Relaxed structures: TiCu

Biaxial strain was applied to TiCu in the (100) plane. Positive strain is tensile. The atoms and the rest of the lattice relaxed, so that the only stress is the imposed one.

TiCu (P4/nmm), -1% biaxial strain in the (100) plane, relaxed in PBEsol (GPAW) (doubtful):
{"group": "Pmmn", "origin": 2, "cell": {"a": 3.051, "b": 3.121, "c": 5.784}, "sites": [["Cu", "2b", 0.25, 0.75, 0.1104], ["Ti", "2b", 0.25, 0.75, 0.6448]]}

TiCu (P4/nmm), -0.5% biaxial strain in the (100) plane, relaxed in PBEsol (GPAW):
{"group": "Pmmn", "origin": 2, "cell": {"a": 3.066, "b": 3.101, "c": 5.814}, "sites": [["Cu", "2b", 0.25, 0.75, 0.1101], ["Ti", "2b", 0.25, 0.75, 0.6448]]}

TiCu (P4/nmm), +0.5% biaxial strain in the (100) plane, relaxed in PBEsol (GPAW):
{"group": "Pmmn", "origin": 2, "cell": {"a": 3.063, "b": 3.097, "c": 5.872}, "sites": [["Cu", "2b", 0.25, 0.75, 0.1097], ["Ti", "2b", 0.25, 0.75, 0.6447]]}

TiCu (P4/nmm), +1% biaxial strain in the (100) plane, relaxed in PBEsol (GPAW):
{"group": "Pmmn", "origin": 2, "cell": {"a": 3.044, "b": 3.113, "c": 5.901}, "sites": [["Cu", "2b", 0.25, 0.75, 0.1095], ["Ti", "2b", 0.25, 0.75, 0.6447]]}

TiCu (P4/nmm), +1% biaxial strain in the (100) plane, other dimensions held, relaxed in PBEsol (GPAW):
{"group": "Pmmn", "origin": 2, "cell": {"a": 3.082, "b": 3.113, "c": 5.901}, "sites": [["Cu", "2b", 0.25, 0.75, 0.1097], ["Ti", "2b", 0.25, 0.75, 0.6448]]}
